Magnetic moments of Cs3Mn2NiF9 (R-3m)

The starting structure is that of CsNiF3 (R-3m), with the Ni on one of its sites replaced by Mn.

Method
VASP relaxed the atoms and the lattice in PBE+U, with PBE PAW potentials (F, Mn_pv, Ni_pv, Cs_sv), a 520 eV cutoff, Gaussian smearing of 0.05 eV, U = 3.9 eV on Mn d, U = 6.2 eV on Ni d and 4×4×4 k-points along the computed cell's own vectors. r2SCAN was run once at that geometry, with no U, from the same starting spins. The spins are collinear and spin–orbit coupling is left out, so no moment has an orbital part. An atom's moment is the part within a sphere round it, so the atoms' moments needn't add up to the cell's. In a test, such moments on V to Ni lay typically 0.2 to 0.4 μB from measured ordered moments. In a test, a search of spin orders like the one below ended with antiparallel spins for three in four known antiferromagnets, and with parallel ones for seven in eight ferromagnets.

Computing times, on virtual CPUs of a shared server
Method | k-points | Work | Runs | Total CPU time
PBE+U (VASP) | 4×4×4 | 1 cell of 15 atoms, relaxed | 6 | 84 min
r2SCAN (VASP) | 4×4×4 | 1 cell of 15 atoms, fixed geometry | 1 | 45 min
A total includes any relaxation, mostly from another method's geometry, and further runs for band edges, spin states, other properties or references, whose cells and meshes can differ.

The PBE+U formation energy is against the pure elements, each relaxed by the same method but with no U on Mn or Ni. It includes the fitted corrections of Wang et al. (2021) that the Materials Project uses: −0.462 eV for each F, −1.668 eV for each Mn and −2.541 eV for each Ni. In a test on known compounds, such values lay typically 0.05 eV per atom from measured enthalpies, and over 0.18 in one case of ten. It doesn't show whether the crystal is stable against other compounds.

Structure
The crystal is trigonal (R-3m). Its 15-atom cell in POSCAR format:
Cs3Mn2NiF9
1.0
3.1936 5.5315 0
-3.1936 5.5315 0
0 -3.6877 7.78
F Mn Ni Cs
9 2 1 3
Direct
0 0.5 0
0.5 0 0
0.5 0.5 0
0.3018 0.3018 0.3322
0.7285 0.3018 0.3322
0.3018 0.7285 0.3322
0.6982 0.2715 0.6678
0.6982 0.6982 0.6678
0.2715 0.6982 0.6678
0.6209 0.6209 0.8626
0.3791 0.3791 0.1374
0.5 0.5 0.5
0 0 0
0.7893 0.7893 0.3678
0.2107 0.2107 0.6322

Spin moments in μB, in the same order of atoms:
PBE+U: 0.00 0.00 0.00 0.01 0.01 0.01 0.05 0.05 0.05 4.66 −4.66 1.82 0.00 0.00 0.00
r2SCAN: 0.00 0.00 0.00 0.01 0.01 0.01 0.07 0.07 0.07 4.60 −4.60 1.74 0.00 0.00 0.00

Results
Property | Method and value
Net spin moment of the 15-atom cell | PBE+U gives 2.00 μB, r2SCAN gives 2.00 μB
Formation energy | PBE+U gives −2.890 eV/atom
Volume | PBE+U gives 18.33 Å³ per atom

In PBE+U the state given has antiparallel spins that don't cancel, and a gap at the computed k-points. Its spins started with sizes of 5 μB on Mn and 3 μB on Ni. The crystal was first relaxed from a start with parallel spins, and two other patterns of signs were then tried at that geometry. The lower lay 5 meV per atom of Mn or Ni below the first state, so it was relaxed in its turn and is the one given. The first had parallel spins, with a net moment of 12.00 μB for this cell. So small a difference leaves the true order open. The relaxation kept the symmetry of the atoms and their starting spins. Any distortions of under 0.02 Å were then averaged out.